Relaxed structures: CdHgZn3S5

Biaxial strain was applied to CdHgZn3S5 in the (11-20) plane. Positive strain is tensile. Indices refer to the conventional cell of the ordered crystal (R3m). The atoms and the rest of the lattice relaxed, so that the only stress is the imposed one.

CdHgZn3S5 (R3m), -0.75% biaxial strain in the (11-20) plane, relaxed in PBEsol (VASP):
{"group": "Cm", "cell": {"a": 6.721, "b": 3.94, "c": 16.255, "beta": 97.92}, "sites": [["Cd", "2a", 0.2271, 0.5, 0.1871], ["Hg", "2a", 0.1357, 0, 0.4045], ["S", "2a", 0.0843, 0, 0.2502], ["S", "2a", 0.1728, 0.5, 0.0316], ["S", "2a", 0.2205, 0, 0.6575], ["S", "2a", 0.4466, 0.5, 0.8446], ["S", "2a", 0.4946, 0, 0.4711], ["Zn", "2a", 0.0412, 0.5, 0.6143], ["Zn", "2a", 0.2672, 0, 0.801], ["Zn", "2a", 0.4933, 0.5, 0.9881]]}

CdHgZn3S5 (R3m), -1.5% biaxial strain in the (11-20) plane, relaxed in PBEsol (VASP):
{"group": "Cm", "cell": {"a": 6.67, "b": 3.972, "c": 16.132, "beta": 97.92}, "sites": [["Cd", "2a", 0.2255, 0.5, 0.1873], ["Hg", "2a", 0.138, 0, 0.4049], ["S", "2a", 0.0002, 0.5, 0.4709], ["S", "2a", 0.0853, 0, 0.2498], ["S", "2a", 0.1671, 0.5, 0.0312], ["S", "2a", 0.2213, 0, 0.6572], ["S", "2a", 0.4447, 0.5, 0.8442], ["Zn", "2a", 0.0441, 0.5, 0.6147], ["Zn", "2a", 0.2673, 0, 0.8014], ["Zn", "2a", 0.4898, 0.5, 0.9884]]}

CdHgZn3S5 (R3m), -2.25% biaxial strain in the (11-20) plane, relaxed in PBEsol (VASP):
{"group": "Cm", "cell": {"a": 6.619, "b": 4.005, "c": 16.01, "beta": 97.92}, "sites": [["Cd", "2a", 0.2234, 0.5, 0.1875], ["Hg", "2a", 0.1414, 0, 0.4053], ["S", "2a", 0.0068, 0.5, 0.4707], ["S", "2a", 0.0861, 0, 0.2494], ["S", "2a", 0.1608, 0.5, 0.0308], ["S", "2a", 0.2222, 0, 0.6569], ["S", "2a", 0.4425, 0.5, 0.8438], ["Zn", "2a", 0.0471, 0.5, 0.6151], ["Zn", "2a", 0.2675, 0, 0.8018], ["Zn", "2a", 0.4856, 0.5, 0.9887]]}

CdHgZn3S5 (R3m), -2.25% biaxial strain in the (11-20) plane, other dimensions held, relaxed in PBEsol (VASP):
{"group": "Cm", "cell": {"a": 6.619, "b": 3.91, "c": 16.01, "beta": 97.92}, "sites": [["Cd", "2a", 0.2267, 0.5, 0.1863], ["Hg", "2a", 0.1364, 0, 0.4044], ["S", "2a", 0.0854, 0, 0.2499], ["S", "2a", 0.1687, 0.5, 0.0307], ["S", "2a", 0.2209, 0, 0.6576], ["S", "2a", 0.4458, 0.5, 0.8442], ["S", "2a", 0.4975, 0, 0.4717], ["Zn", "2a", 0.0431, 0.5, 0.6153], ["Zn", "2a", 0.268, 0, 0.8016], ["Zn", "2a", 0.4907, 0.5, 0.9882]]}
